Sr2PbAl3Ge3H3 (R3)

This crystal was modelled from SrAlGeH (P3m1) by replacing 33.3% of the Sr by Pb in an ordered pattern.

How was it computed?
We optimised the atoms and lattice with plane-wave r2SCAN in our DFT code, keeping the symmetry. We then ran the hybrid PBE0 (VASP) on the result. For comparison we relaxed it with PBEsol (our DFT code).

Computing times, on virtual CPUs of a shared Intel Xeon (Granite Rapids) server
Method | k-points | One run
r2SCAN (our DFT code) | 6×6×6 | 1.9 min on 1 CPU
PBEsol (our DFT code) | 6×6×6 | 45 s on 1 CPU
MS2 (VASP) | 6×6×6 | not given
PBE0 (VASP) | 3×3×3 | not given
One run is the wall time to compute the 12-atom cell from scratch, at fixed geometry with those k-points, plus any analysis of its bands, orbitals and charges, which differs between methods.

The PBE0 k-mesh misses a band edge, which was reached by a step of 0.25 eV along the r2SCAN bands. Spin-orbit coupling is left out of the properties listed below, though the crystal holds Pb.

Where are the atoms?
The crystal is trigonal (R3). Its primitive cell in extended XYZ format, in Å:
12
Lattice="-4.2233 0 -5.0681 2.1116 3.6575 -5.0681 2.1116 -3.6575 -5.0681" pbc="T T T"
H -0.068 -0.015 -4.471
H 0.021 0.067 -9.539
H 0.047 -0.051 -14.608
Al 0.043 -0.034 -2.765
Al -0.051 -0.02 -7.833
Al 0.008 0.054 -12.901
Ge 2.085 1.169 -7.248
Ge 0.057 -2.436 -7.248
Ge -2.142 1.267 -7.248
Pb 2.112 -1.219 -5.311
Sr 2.112 -1.219 -10.108
Sr 0 2.438 -10.117

What does the calculation predict?
Property | Method and value
Band gap (eV) | r2SCAN gives 0.76, PBE0 gives 1.54, PBEsol gives 0.29
Formation energy (eV/atom) | r2SCAN gives −0.362, PBEsol gives −0.314
Volume per atom (Å³) | r2SCAN gives 19.57, PBEsol gives 18.82
Bulk modulus (GPa) | PBEsol gives 52
Harmonic-mean electron mass (m_e) | r2SCAN gives 0.268
Harmonic-mean hole mass (m_e) | r2SCAN gives 0.62

In r2SCAN the gap is indirect.

What is known of its stability?
At 0 K, r2SCAN finds no imaginary vibration at the zone centre.